Cu3Co2Ni (P-3m1)

This crystal was derived from Fe3Co2Pt (P-3m1; itself made from CoFe by substitution) by replacing Pt by Ni, then replacing Fe by Cu.

How was it computed?
Quantum ESPRESSO relaxed the cell in PBEsol, with GBRV 1.5 ultrasoft PBEsol pseudopotentials, cutoffs of 45 Ry for the orbitals and 360 Ry for the density, and Gaussian smearing of 0.1 eV. A copy was also relaxed with the machine-learned potential PET-OMat-S and r2SCAN (VASP).

Computing times, on virtual CPUs of a shared server
Method | k-points | One run
PBEsol (Quantum ESPRESSO) | 11×11×8 | 2.6 min on 8 CPUs
r2SCAN (VASP) | 11×11×8 | not given
PET-OMat-S | n/a | under 1 s on 1 CPU
One run is the wall time to compute the 6-atom cell from scratch, at fixed geometry with those k-points, plus any analysis of its bands, orbitals and charges, which differs between methods.

A machine-learned potential finds that this structure, once disturbed, distorts and gains at least 73 meV per atom. The density of states is a broadened average over interpolated bands, and can be 20% or more from the value at the Fermi level itself. Bulk Cu3Co2Ni was computed with parallel spins. At its relaxed geometry under PBEsol, one antiparallel start ends about 210 meV per magnetic atom higher, and no other order was tried.

What does the calculation predict?
Method | Formation energy (eV/atom) | Spin moment per atom (μB) | Volume per atom (Å³) | Density of states at E_F (states/eV per atom)
PBEsol | 0.223 | 0.58 | 10.87 | 1.00
PET-OMat-S | 0.208 | n/a | 11.34 | n/a
r2SCAN | n/a | 0.66 | 11.29 | 0.63

It has no band gap in PBEsol, and the states at the Fermi level are mainly Co d.

What is known of its stability?
At 0 K, PET-OMat-S finds almost no stiffness against one strain. In PBEsol it is unstable against its elements.

Where are the atoms?
data_Cu3Co2Ni
_symmetry_space_group_name_H-M 'P-3m1'
_symmetry_Int_Tables_number 164
_cell_length_a 3.947
_cell_length_b 3.947
_cell_length_c 4.835
_cell_angle_alpha 90
_cell_angle_beta 90
_cell_angle_gamma 120
loop_
_atom_site_label
_atom_site_fract_x
_atom_site_fract_y
_atom_site_fract_z
Cu1 0 0 0
Cu2 0.6667 0.3333 0.3448
Co1 0.3333 0.6667 0.1523
Ni1 0 0 0.5